NiCuSnBi (Pmm2)

This crystal was derived from AuCuSnBi (Pmm2; itself made from SnCu by substitution) by replacing Au by Ni.

Method
PBE: plane-wave DFT (VASP), gave the structure
PET-OMat-S: machine-learned potential, relaxed for itself

Computing times, on virtual CPUs of a shared server
Method | k-points | One run
PBE (VASP) | 8×7×5 | 3.4 min on 2 CPUs
PET-OMat-S | n/a | under 1 s on 1 CPU
One run is the wall time to compute the 8-atom cell from scratch, at fixed geometry with those k-points, plus any analysis of its bands, orbitals and charges, which differs between methods.

The density of states is a broadened average over interpolated bands, and can be 20% or more from the value at the Fermi level itself. The properties listed below are for a state with no moment on Ni.

Structure
The crystal is orthorhombic (Pmm2). Its primitive cell in POSCAR format:
NiCuSnBi
1.0
4.183 0 0
0 5.1958 0
0 0 7.2668
Cu Sn Ni Bi
2 2 2 2
Direct
0 0.7411 0.9992
0 0.2589 0.9992
0 0.5 0.6507
0.5 0.5 0.1813
0.5 0.7441 0.5013
0.5 0.2559 0.5013
0.5 0 0.823
0 0 0.3441

Properties
Formation energy (eV/atom): PBE gives −0.038, PET-OMat-S gives −0.024
Volume per atom (Å³): PBE gives 19.74, PET-OMat-S gives 19.48
Bulk modulus (GPa): PET-OMat-S gives 80
Density of states at E_F (states/eV per atom): PBE gives 0.52

It has no band gap in PBE. Local-orbital PBE in the program SIESTA disagrees on the formation energy, giving 0.099 eV/atom.

Stability
At 0 K, PET-OMat-S finds no imaginary vibration in a supercell of 32 atoms.